ScAuGa (P-6m2)

ScAuGa was modelled from ZrAuGa (P-6m2) by replacing Zr by Sc.

How was it computed?
The geometry is from PBEsol (VASP, 450 eV cutoff) under symmetry constraints. Values from the machine-learned potential PET-MAD-S 1.6, r2SCAN (VASP) and OFR2 (VASP) follow a separate relaxation.

Computing times, on virtual CPUs of a shared AMD EPYC server
Method | k-points | One run
PBEsol (VASP) | 10×10×6 | 2.2 min on 1 CPU
r2SCAN (VASP) | 10×10×6 | 2.6 min on 2 CPUs
OFR2 (VASP) | 10×10×6 | 4.4 min on 1 CPU
PET-MAD-S 1.6 | n/a | under 1 s on 1 CPU
One run is the wall time to compute the 6-atom cell from scratch, at fixed geometry with those k-points, plus any analysis of its bands, orbitals and charges, which differs between methods.

OFR2 is an orbital-free form of r2SCAN, made for metals, which takes the density's Laplacian in place of the kinetic energy density. The density of states is a broadened average over interpolated bands, and can be 20% or more from the value at the Fermi level itself.

Where are the atoms?
The crystal is hexagonal (P-6m2). Its primitive cell in POSCAR format:
ScAuGa
1.0
4.3734 0 0
-2.1867 3.7875 0
0 0 6.4836
Ga Sc Au
2 2 2
Direct
0.6667 0.3333 0.283
0.6667 0.3333 0.717
0 0 0
0 0 0.5
0.3333 0.6667 0.236
0.3333 0.6667 0.764

What does the calculation predict?
Property | PBEsol | PET-MAD-S 1.6 | r2SCAN | OFR2
Formation energy (eV/atom) | −0.781 | −0.800 | −0.817 | −0.776
Volume per atom (Å³) | 17.90 | 18.56 | 18.37 | 17.95
Bulk modulus (GPa) | 113 | 97 | n/a | n/a
Density of states within 0.4 eV of E_F (states/eV per atom) | 0.50 | n/a | 0.41 | 0.44
Shear modulus (GPa) | 55 | 43 | n/a | n/a
Debye temperature from elasticity (K) | 302 | 271 | n/a | n/a

It has no band gap in PBEsol.

What has been measured?
A sample of this composition has been made, with a cell that fits Pnma (Heletta et al., 2019).

What is known of its stability?
At 0 K, PBEsol finds no imaginary vibration at the zone centre.